Orthorhombic Y3Au3Ag3Al2Ga from first principles

This crystal was derived from YAuAgAl (F-43m) by replacing 33.3% of the Al by Ga in an ordered pattern.

r2SCAN: meta-GGA DFT (our DFT code), gave the structure
HSE06: hybrid DFT (our DFT code), relaxed for itself
PBEsol: plane-wave DFT (our DFT code), relaxed for itself
PET-OMat-S: machine-learned potential, relaxed for itself

Computing times, on virtual CPUs of a shared AMD EPYC server
Method | k-points | One run
r2SCAN (our DFT code) | 9×9×9 | 4.2 min on 2 CPUs
PBEsol (our DFT code) | 9×9×9 | 3.4 min on 2 CPUs
r2SCAN+SOC (our DFT code) | 9×9×9 | 5.1 min on 8 CPUs
TM (VASP) | 9×9×9 | not given
HSE06 (our DFT code) | 9×9×9 | 3.2 min on 16 CPUs
HISS (our DFT code) | 9×9×9 | 3 min on 16 CPUs
PET-OMat-S | n/a | under 1 s on 1 CPU
One run is the wall time to compute the 12-atom cell from scratch, at fixed geometry with those k-points, plus any analysis of its bands, orbitals and charges, which differs between methods.

HSE06 tends to make a metal's bands too wide and its moments too large, so a GGA is often nearer to measurement. The density of states is a broadened average over interpolated bands, and can be 20% or more from the value at the Fermi level itself.

Property | Method and value
Formation energy (eV/atom) | r2SCAN gives −0.559, HSE06 gives −0.567, PBEsol gives −0.562, PET-OMat-S gives −0.539
Volume per atom (Å³) | r2SCAN gives 19.57, HSE06 gives 19.69, PBEsol gives 19.07, PET-OMat-S gives 19.83
Density of states within 0.4 eV of E_F (states/eV per atom) | r2SCAN gives 0.36, HSE06 gives 0.31, PBEsol gives 0.38

It has no band gap in r2SCAN. It has none in HSE06 or HISS either.

At 0 K, r2SCAN finds no imaginary vibration at the zone centre, though PET-OMat-S finds it unstable, with imaginary vibration in a supercell of 48 atoms (down to 27i cm⁻¹). Its r2SCAN energy of mixing from YAuAgAl and YAuAgGa in the F-43m structure is −7 meV/atom.

The crystal is orthorhombic (Imm2). Its primitive cell in extended XYZ format, in Å:
12
Lattice="3.3737 0 -3.3737 0 6.8398 0 6.7761 3.4199 3.4025" pbc="T T T"
Ga 6.767 3.42 0.019
Al 3.411 3.424 -3.336
Al 3.346 6.843 -0.028
Y 6.676 3.402 3.302
Y 3.484 3.402 0.11
Y 6.767 6.874 0.019
Ag 1.747 1.782 -1.626
Ag 5.01 5.202 -1.738
Ag 5.08 8.439 1.706
Au 4.953 1.608 -1.794
Au 5.08 5.295 1.706
Au 1.804 5.027 -1.57